Monoclinic HfZrSeSTe2 from first principles

HfZrSeSTe2 was derived from HfTiSe2Te2 (P-3m1; itself made from HfSe2 by substitution) by replacing Ti by Zr, then replacing 50% of the Se by S in an ordered pattern.

Method
The geometry is from r2SCAN+D3(BJ) (VASP, 450 eV cutoff) under symmetry constraints. Values from rev-vdW-DF2 (VASP) follow a separate relaxation.

Computing times, on virtual CPUs of a shared AMD EPYC server
Method | k-points | One run
r2SCAN+D3(BJ) (VASP) | 8×8×8 | not given
r2SCAN+D3(BJ) (GPAW) | 8×8×8 | 87 min on 8 CPUs
rev-vdW-DF2 (VASP) | 8×8×8 | not given
MS-B86bl (VASP) | 8×8×8 | not given
One run is the wall time to compute the 12-atom cell from scratch, at fixed geometry with those k-points, plus any analysis of its bands, orbitals and charges, which differs between methods.

The formation energy's elemental references include the S8 molecule. The density of states is a broadened average over interpolated bands, and can be 20% or more from the value at the Fermi level itself.

Properties
Property | Method and value
Formation energy (eV/atom) | r2SCAN+D3(BJ) gives −1.333, rev-vdW-DF2 gives −1.165
Volume per atom (Å³) | r2SCAN+D3(BJ) gives 27.21, rev-vdW-DF2 gives 26.53
Density of states within 0.4 eV of E_F (states/eV per atom) | r2SCAN+D3(BJ) gives 0.24, rev-vdW-DF2 gives 0.29

It has no band gap in r2SCAN+D3(BJ), and the states at the Fermi level are mainly Zr d and Hf d.

Structure
The crystal is monoclinic (C2/m). Its primitive cell in extended XYZ format, in Å:
12
Lattice="-3.8285 0 0 0 6.6329 0.0054 1.9142 -3.3268 -12.8604" pbc="T T T"
Zr 0 0 0
Zr -1.914 3.316 0.003
S -1.914 -1.123 -11.498
S 0 4.429 -1.357
Se 0 2.204 -11.292
Se -1.914 1.102 -1.563
Te 0 4.428 -8.235
Te -1.914 1.093 -8.224
Te -1.914 -1.122 -4.62
Te 0 2.213 -4.631
Hf -1.914 3.312 -6.438
Hf 0 -0.006 -6.417